Magnetic moments of ZrFeAl (Amm2)

The starting structure is Materials Project mp-1215340.

VASP relaxed the atoms and the lattice in PBE, with PBE PAW potentials (Al, Fe_pv, Zr_sv), a 520 eV cutoff, Gaussian smearing of 0.1 eV and 6×3×6 k-points along the computed cell's own vectors. The spins are collinear and spin–orbit coupling is left out, so no moment has an orbital part. An atom's moment is the part within a sphere round it, so the atoms' moments needn't add up to the cell's. In a test, such moments on V to Ni lay typically 0.2 to 0.4 μB from measured ordered moments. In a test, a search of spin orders like the one below ended with antiparallel spins for three in four known antiferromagnets, and with parallel ones for seven in eight ferromagnets.

Computing times, on virtual CPUs of a shared server
Method | k-points | Work | Runs | Total CPU time
PBE (VASP) | 6×3×6 | 1 cell of 12 atoms, relaxed | 7 | 7.2 h
A total includes any relaxation, mostly from another method's geometry, and further runs for band edges, spin states, other properties or references, whose cells and meshes can differ.

The PBE formation energy is against the pure elements, each relaxed by the same method, and has no fitted corrections. In a test on known compounds, such values lay typically 0.05 eV per atom from measured enthalpies, and over 0.18 in one case of ten. It doesn't show whether the crystal is stable against other compounds.

The crystal is orthorhombic (Amm2). Its 12-atom cell in POSCAR format:
ZrFeAl
1.0
5.1149 0 -0.0116
0 8.3719 0
-2.5018 0 4.4613
Al Fe Zr
4 4 4
Direct
0.9938 0.2607 0.0062
0.9938 0.7393 0.0062
0.3454 0 0.1655
0.8345 0 0.6546
0.8349 0 0.1651
0.6478 0.5 0.8284
0.1716 0.5 0.3522
0.1685 0.5 0.8315
0.3353 0.1983 0.6647
0.6695 0.3236 0.3305
0.6695 0.6764 0.3305
0.3353 0.8017 0.6647

Spin moments in μB, in the same order of atoms:
PBE: −0.02 −0.02 −0.01 −0.01 1.67 1.65 1.65 1.84 −0.21 −0.33 −0.33 −0.21

Property | Method and value
Net spin moment of the 12-atom cell | PBE gives 4.89 μB
Formation energy | PBE gives −0.424 eV/atom
Volume | PBE gives 15.90 Å³ per atom

In PBE the state given has parallel spins, and no gap or one of under 0.1 eV. Its spins started with sizes of 3 μB on Fe. The crystal was first relaxed from a start with parallel spins, and two other patterns of signs were then tried at that geometry. The first state is the one given. The nearest other had antiparallel spins that cancel, and lay within 1 meV per atom of Fe of it, above or below. So small a difference leaves the true order open. The relaxation kept the symmetry of the atoms and their starting spins. Any distortions of under 0.02 Å were then averaged out. The crystal started in the space group Pm and ended in Amm2.